Relaxed structures: ReMoO6

A uniaxial stress strained ReMoO6 along [100]. Positive strain is tensile. The atoms and the rest of the lattice relaxed, so that the only stress is the imposed one.

ReMoO6 (P4mm), +1% uniaxial strain along [100], relaxed in PBEsol (VASP):
{"group": "Pmm2", "cell": {"a": 5.299, "b": 5.384, "c": 3.797}, "sites": [["Mo", "1a", 0, 0, 0.9682], ["O", "1a", 0, 0, 0.4943], ["O", "1d", 0.5, 0.5, 0.508], ["O", "4i", 0.2518, 0.2523, 0.0007], ["Re", "1d", 0.5, 0.5, 0.0268]]}

ReMoO6 (P4mm), +2% uniaxial strain along [100], relaxed in PBEsol (VASP):
{"group": "Pmm2", "cell": {"a": 5.268, "b": 5.437, "c": 3.792}, "sites": [["Mo", "1a", 0, 0, 0.9711], ["O", "1a", 0, 0, 0.4952], ["O", "1d", 0.5, 0.5, 0.5071], ["O", "4i", 0.2516, 0.2525, 0.0007], ["Re", "1d", 0.5, 0.5, 0.0239]]}

ReMoO6 (P4mm), +3% uniaxial strain along [100], relaxed in PBEsol (VASP):
{"group": "Pmm2", "cell": {"a": 5.238, "b": 5.49, "c": 3.787}, "sites": [["Mo", "1a", 0, 0, 0.9745], ["O", "1a", 0, 0, 0.4962], ["O", "1d", 0.5, 0.5, 0.5062], ["O", "4i", 0.2515, 0.2528, 0.0006], ["Re", "1d", 0.5, 0.5, 0.0207]]}

ReMoO6 (P4mm), +3% uniaxial strain along [100], other dimensions held, relaxed in PBEsol (VASP):
{"group": "Pmm2", "cell": {"a": 5.33, "b": 5.49, "c": 3.802}, "sites": [["Mo", "1a", 0, 0, 0.9757], ["O", "1a", 0, 0, 0.4983], ["O", "1d", 0.5, 0.5, 0.5045], ["O", "4i", 0.252, 0.2529, 0.0005], ["Re", "1d", 0.5, 0.5, 0.0195]]}
